Relaxed structures: YVO4

Shear strain was applied to YVO4 between [001] and [100]. The strain is the decrease of the right angle between them, in hundredths of a radian. Only the atoms relaxed in the strained cells.

YVO4 (I41/amd), relaxed in HISS+SOC (our DFT code):
{"group": "I4_1/amd", "origin": 2, "cell": {"a": 7.092, "c": 6.251}, "sites": [["O", "16h", 0, 0.0674, 0.7027], ["V", "4a", 0, 0.25, 0.875], ["Y", "4b", 0, 0.25, 0.375]]}

YVO4 (I41/amd), relaxed in vdW-DF-cx (SIESTA):
{"group": "I4_1/amd", "origin": 2, "cell": {"a": 7.121, "c": 6.287}, "sites": [["O", "16h", 0, 0.0647, 0.7004], ["V", "4a", 0, 0.25, 0.875], ["Y", "4b", 0, 0.25, 0.375]]}

YVO4 (I41/amd), +1.5% shear strain between [001] and [100], relaxed in HSE06 (our DFT code):
{"group": "C2/m", "cell": {"a": 9.414, "b": 7.124, "c": 6.262, "beta": 130.83}, "sites": [["O", "4i", 0.0669, 0.5, 0.3653], ["O", "4i", 0.0671, 0, 0.2696], ["O", "8j", 0.2493, 0.183, 0.7973], ["V", "4i", 0.2488, 0, 0.6238], ["Y", "4i", 0.2496, 0, 0.1245]]}

YVO4 (I41/amd), +1.5% shear strain between [001] and [100], relaxed in PBEsol (our DFT code):
{"group": "C2/m", "cell": {"a": 9.388, "b": 7.108, "c": 6.239, "beta": 130.79}, "sites": [["O", "4i", 0.0652, 0, 0.266], ["O", "4i", 0.0655, 0.5, 0.3658], ["O", "8j", 0.2493, 0.1846, 0.7991], ["V", "4i", 0.2486, 0, 0.6237], ["Y", "4i", 0.2496, 0, 0.1246]]}

YVO4 (I41/amd), +1.5% shear strain between [001] and [100], relaxed in r2SCAN (our DFT code):
{"group": "C2/m", "cell": {"a": 9.433, "b": 7.129, "c": 6.285, "beta": 130.92}, "sites": [["O", "4i", 0.0659, 0, 0.2678], ["O", "4i", 0.066, 0.5, 0.3651], ["O", "8j", 0.2494, 0.1841, 0.798], ["V", "4i", 0.2487, 0, 0.6237], ["Y", "4i", 0.2496, 0, 0.1246]]}

YVO4 (I41/amd), +1.5% shear strain between [001] and [100], relaxed in r2SCAN+D3(BJ) (our DFT code):
{"group": "C2/m", "cell": {"a": 9.408, "b": 7.106, "c": 6.273, "beta": 130.95}, "sites": [["O", "4i", 0.0655, 0, 0.2674], ["O", "4i", 0.0657, 0.5, 0.365], ["O", "8j", 0.2494, 0.1844, 0.7981], ["V", "4i", 0.2487, 0, 0.6237], ["Y", "4i", 0.2496, 0, 0.1246]]}

YVO4 (I41/amd), +1.5% shear strain between [001] and [100], relaxed in HISS+SOC (our DFT code):
{"group": "C2/m", "cell": {"a": 9.384, "b": 7.092, "c": 6.252, "beta": 130.91}, "sites": [["O", "4i", 0.0674, 0, 0.2706], ["O", "4i", 0.0674, 0.5, 0.3652], ["O", "8j", 0.2494, 0.1826, 0.7967], ["V", "4i", 0.2488, 0, 0.6238], ["Y", "4i", 0.2496, 0, 0.1246]]}

YVO4 (I41/amd), +3% shear strain between [001] and [100], relaxed in HSE06 (our DFT code):
{"group": "C2/m", "cell": {"a": 9.344, "b": 7.124, "c": 6.263, "beta": 130.35}, "sites": [["O", "4i", 0.0668, 0.5, 0.3656], ["O", "4i", 0.0671, 0, 0.2701], ["O", "8j", 0.2486, 0.183, 0.7966], ["V", "4i", 0.2476, 0, 0.6227], ["Y", "4i", 0.2492, 0, 0.124]]}

YVO4 (I41/amd), +3% shear strain between [001] and [100], relaxed in PBEsol (our DFT code):
{"group": "C2/m", "cell": {"a": 9.317, "b": 7.108, "c": 6.24, "beta": 130.3}, "sites": [["O", "4i", 0.0651, 0, 0.2664], ["O", "4i", 0.0656, 0.5, 0.3664], ["O", "8j", 0.2486, 0.1847, 0.7984], ["V", "4i", 0.2473, 0, 0.6223], ["Y", "4i", 0.2493, 0, 0.1241]]}

YVO4 (I41/amd), +3% shear strain between [001] and [100], relaxed in r2SCAN (our DFT code):
{"group": "C2/m", "cell": {"a": 9.362, "b": 7.129, "c": 6.285, "beta": 130.43}, "sites": [["O", "4i", 0.0658, 0, 0.2684], ["O", "4i", 0.066, 0.5, 0.3656], ["O", "8j", 0.2487, 0.1841, 0.7973], ["V", "4i", 0.2475, 0, 0.6225], ["Y", "4i", 0.2493, 0, 0.1241]]}

YVO4 (I41/amd), +3% shear strain between [001] and [100], relaxed in r2SCAN+D3(BJ) (our DFT code):
{"group": "C2/m", "cell": {"a": 9.337, "b": 7.106, "c": 6.274, "beta": 130.47}, "sites": [["O", "4i", 0.0653, 0, 0.2679], ["O", "4i", 0.0658, 0.5, 0.3656], ["O", "8j", 0.2488, 0.1845, 0.7975], ["V", "4i", 0.2474, 0, 0.6225], ["Y", "4i", 0.2493, 0, 0.1241]]}

YVO4 (I41/amd), +3% shear strain between [001] and [100], relaxed in HISS+SOC (our DFT code):
{"group": "C2/m", "cell": {"a": 9.313, "b": 7.092, "c": 6.252, "beta": 130.43}, "sites": [["O", "4i", 0.0673, 0, 0.2711], ["O", "4i", 0.0674, 0.5, 0.3657], ["O", "8j", 0.2488, 0.1827, 0.7961], ["V", "4i", 0.2476, 0, 0.6227], ["Y", "4i", 0.2492, 0, 0.1241]]}

YVO4 (I41/amd), +4.5% shear strain between [001] and [100], relaxed in HSE06 (our DFT code):
{"group": "C2/m", "cell": {"a": 9.273, "b": 7.124, "c": 6.264, "beta": 129.86}, "sites": [["O", "4i", 0.0667, 0.5, 0.3658], ["O", "4i", 0.0672, 0, 0.2707], ["O", "8j", 0.248, 0.1831, 0.796], ["V", "4i", 0.2465, 0, 0.6217], ["Y", "4i", 0.2488, 0, 0.1234]]}

YVO4 (I41/amd), +4.5% shear strain between [001] and [100], relaxed in PBEsol (our DFT code):
{"group": "C2/m", "cell": {"a": 9.247, "b": 7.108, "c": 6.241, "beta": 129.81}, "sites": [["O", "4i", 0.065, 0, 0.2669], ["O", "4i", 0.0657, 0.5, 0.367], ["O", "8j", 0.248, 0.1847, 0.7978], ["V", "4i", 0.2459, 0, 0.6211], ["Y", "4i", 0.2489, 0, 0.1236]]}

YVO4 (I41/amd), +4.5% shear strain between [001] and [100], relaxed in r2SCAN (our DFT code):
{"group": "C2/m", "cell": {"a": 9.291, "b": 7.129, "c": 6.286, "beta": 129.95}, "sites": [["O", "4i", 0.0658, 0, 0.2689], ["O", "4i", 0.066, 0.5, 0.3661], ["O", "8j", 0.2481, 0.1841, 0.7967], ["V", "4i", 0.2462, 0, 0.6214], ["Y", "4i", 0.2489, 0, 0.1235]]}

YVO4 (I41/amd), +4.5% shear strain between [001] and [100], relaxed in r2SCAN+D3(BJ) (our DFT code):
{"group": "C2/m", "cell": {"a": 9.267, "b": 7.106, "c": 6.274, "beta": 129.98}, "sites": [["O", "4i", 0.0652, 0, 0.2684], ["O", "4i", 0.0658, 0.5, 0.3662], ["O", "8j", 0.2483, 0.1845, 0.797], ["V", "4i", 0.2461, 0, 0.6213], ["Y", "4i", 0.2489, 0, 0.1236]]}

YVO4 (I41/amd), +4.5% shear strain between [001] and [100], relaxed in HISS+SOC (our DFT code):
{"group": "C2/m", "cell": {"a": 9.243, "b": 7.092, "c": 6.253, "beta": 129.94}, "sites": [["O", "4i", 0.0673, 0.5, 0.3661], ["O", "4i", 0.0673, 0, 0.2717], ["O", "8j", 0.2481, 0.1827, 0.7955], ["V", "4i", 0.2465, 0, 0.6216], ["Y", "4i", 0.2488, 0, 0.1235]]}

YVO4 (I41/amd), +4.5% shear strain between [001] and [100], relaxed in vdW-DF-cx (SIESTA):
{"group": "C2/m", "cell": {"a": 9.287, "b": 7.121, "c": 6.288, "beta": 129.99}, "sites": [["O", "4i", 0.064, 0, 0.2662], ["O", "4i", 0.0653, 0.5, 0.3666], ["O", "8j", 0.2481, 0.1854, 0.7977], ["V", "4i", 0.2457, 0, 0.6209], ["Y", "4i", 0.2491, 0, 0.1237]]}
